Relaxed structures: HfZrN2

One point defect at a time was put into HfZrN2: N vacancy; Zr vacancy; Zr-on-Hf antisite. The perfect cell has 32 atoms. Its lattice was held, and the atoms relaxed.

HfZrN2 (I41/amd), relaxed in PBE (VASP):
{"group": "I4_1/amd", "origin": 2, "cell": {"a": 4.567, "c": 9.129}, "sites": [["Hf", "4b", 0, 0.25, 0.375], ["N", "8e", 0, 0.25, 0.1291], ["Zr", "4a", 0, 0.25, 0.875]]}

A neutral N vacancy in HfZrN2 (I41/amd), 32-atom cell, relaxed in PBE (VASP):
31
Lattice="4.5671 -4.5671 0 -4.5671 -4.5671 0 0 4.5671 -9.129" pbc="T T T"
Hf 2.284 -2.242 -9.124
Zr 0.003 0 -9.123
N 2.284 0 -9.102
Zr 4.565 0 -9.123
Hf 2.284 2.242 -9.124
N -2.284 -2.298 -6.861
Zr 0 -2.284 -6.891
N 2.284 -2.269 -6.861
Hf 2.284 0 -6.854
Zr 0 2.284 -6.891
N -0.011 -4.567 -6.791
Hf -2.284 0 -6.828
N 0.011 0 -6.791
Hf -0.001 -4.567 -4.568
Zr -2.284 -2.285 -4.567
Zr 2.284 -2.282 -4.567
N -2.284 0 -4.606
Hf 0.001 0 -4.568
N 2.284 0 -4.599
N 0 -6.851 -4.526
N 0 -2.284 -4.526
Zr -2.284 -4.567 -2.318
N 0.009 -4.567 -2.331
Zr 2.284 -4.567 -2.27
N -2.284 -2.272 -2.261
N 2.284 -2.295 -2.261
N -0.009 0 -2.331
Hf 0 -6.851 -2.244
Hf 0 -2.284 -2.244
N 0 -6.851 -0.039
N 0 -2.284 -0.039

A neutral Zr vacancy in HfZrN2 (I41/amd), 32-atom cell, relaxed in PBE (VASP):
{"group": "I-42m", "cell": {"a": 6.459, "c": 18.258}, "sites": [["Hf", "4c", 0, 0.5, 0], ["Hf", "4e", 0, 0, 0.2471], ["Hf", "8i", 0.2437, 0.2437, 0.6211], ["N", "4e", 0, 0, 0.1246], ["N", "4e", 0, 0, 0.3688], ["N", "8h", 0, 0.5, 0.1228], ["N", "8i", 0.2451, 0.2451, 0.0021], ["N", "8i", 0.2495, 0.2495, 0.2475], ["Zr", "2a", 0, 0, 0], ["Zr", "4d", 0, 0.5, 0.25], ["Zr", "8i", 0.2478, 0.2478, 0.378]]}

A neutral Zr-on-Hf antisite in HfZrN2 (I41/amd), 32-atom cell, relaxed in PBE (VASP):
{"group": "I-42m", "cell": {"a": 6.459, "c": 18.258}, "sites": [["Hf", "2b", 0, 0, 0.5], ["Hf", "4d", 0, 0.5, 0.25], ["Hf", "8i", 0.2491, 0.2491, 0.8752], ["N", "4e", 0, 0, 0.125], ["N", "4e", 0, 0, 0.3771], ["N", "8h", 0, 0.5, 0.127], ["N", "8i", 0.2461, 0.2461, 0.4979], ["N", "8i", 0.2498, 0.2498, 0.252], ["Zr", "2a", 0, 0, 0], ["Zr", "4c", 0, 0.5, 0], ["Zr", "4e", 0, 0, 0.2501], ["Zr", "8i", 0.2493, 0.2493, 0.1248]]}
